Computed properties of Mg2SnSe4 (I-42m)

This crystal was derived from Mg2GeSe4 (I-42m) by replacing Ge by Sn.

Method
We optimised the atoms and lattice with plane-wave r2SCAN in our DFT code, keeping the symmetry. For comparison we relaxed it with the hybrid HSE06 (our DFT code) and PBEsol (our DFT code).

Computing times, on virtual CPUs of a shared AMD EPYC server
Method | k-points | One run
r2SCAN (our DFT code) | 5×5×5 | 46 s on 1 CPU
PBEsol (our DFT code) | 5×5×5 | 25 s on 1 CPU
r2SCAN+SOC (our DFT code) | 5×5×5 | 98 s on 1 CPU
MS-PBEl (VASP) | 5×5×5 | not given
DD-r2SCANH (VASP) | 3×3×3 | not given
HSE06 (our DFT code) | 3×3×3 | 74 s on 1 CPU
One run is the wall time to compute the 7-atom cell from scratch, at fixed geometry with those k-points, plus any analysis of its bands, orbitals and charges, which differs between methods. One run of DD-r2SCANH (VASP) leaves out the run for its permittivity. Semilocal runs correct the energies, forces and stresses of HSE06 (our DFT code) for a coarse k-mesh, and a single run's time leaves them out.

The HSE06 k-mesh is coarse, which can put its gap about 0.05 eV off.

Properties
Band gap (eV): r2SCAN gives 2.21, HSE06 gives 2.74, PBEsol gives 1.57
Formation energy (eV/atom): r2SCAN gives −0.991, HSE06 gives −0.956, PBEsol gives −0.795
Volume per atom (Å³): r2SCAN gives 28.98, HSE06 gives 29.22, PBEsol gives 28.20
Mean static permittivity: r2SCAN gives 7.5, PBEsol gives 8.5
Bulk modulus (GPa): HSE06 gives 26, PBEsol gives 24

In r2SCAN the gap is direct; the valence edge is mainly Se p; the conduction edge is mainly Se p and Sn s. Local-orbital rev-vdW-DF2 in the program CP2K has no result, as it failed a test of convergence. Local-orbital PBEsol+D3 in the program SIESTA has no result, as it relaxes the crystal to another structure.

Stability
At 0 K, r2SCAN finds no imaginary vibration at the zone centre.

Structure
The crystal is tetragonal (I-42m). Its primitive cell in JSON:
{"lattice_angstrom": [[-3.0305, 3.0305, 5.5228], [3.0305, -3.0305, 5.5228], [3.0305, 3.0305, -5.5228]], "species": ["Mg", "Mg", "Sn", "Se", "Se", "Se", "Se"], "fractional": [[0.25, 0.75, 0.5], [0.75, 0.25, 0.5], [0.0, 0.0, 0.0], [0.8662, 0.3728, 0.0], [0.6272, 0.6272, 0.4934], [0.3728, 0.8662, 0.0], [0.1338, 0.1338, 0.5066]]}